Relaxed structures: ScBiFe2O6

In ScBiFe2O6, the spins of the Fe atoms were started parallel, alternating in sign from one plane of Fe to the next, or absent. Indices refer to the conventional cell of the ordered crystal (R3). The atoms, the lattice and the sizes of the moments relaxed in each state.

ScBiFe2O6 (R3), spins ferromagnetic, relaxed in PBEsol (GPAW):
{"group": "R3", "cell": {"a": 5.282, "c": 13.648}, "sites": [["Bi", "3a", 0, 0, 0.5108], ["Fe", "3a", 0, 0, 0.2899], ["Fe", "3a", 0, 0, 0.7793], ["O", "9b", 0.0075, 0.5773, 0.5488], ["O", "9b", 0.0216, 0.3902, 0.0424], ["Sc", "3a", 0, 0, 0.9925]]}

ScBiFe2O6 (R3), spins alternating (0001) planes, relaxed in PBEsol (GPAW):
{"group": "R3", "cell": {"a": 5.361, "c": 13.797}, "sites": [["Bi", "3a", 0, 0, 0.5051], ["Fe", "3a", 0, 0, 0.2819], ["Fe", "3a", 0, 0, 0.777], ["O", "9b", 0.0169, 0.3776, 0.0474], ["O", "9b", 0.0209, 0.5923, 0.5494], ["Sc", "3a", 0, 0, 0.9917]]}

ScBiFe2O6 (R3), no spin, relaxed in PBEsol (GPAW):
{"group": "R3", "cell": {"a": 5.266, "c": 12.942}, "sites": [["Bi", "3a", 0, 0, 0.4853], ["Fe", "3a", 0, 0, 0.2188], ["Fe", "3a", 0, 0, 0.7149], ["O", "9b", 0.0605, 0.3479, 0.2904], ["O", "9b", 0.0989, 0.7461, 0.7879], ["Sc", "3a", 0, 0, 0.0002]]}
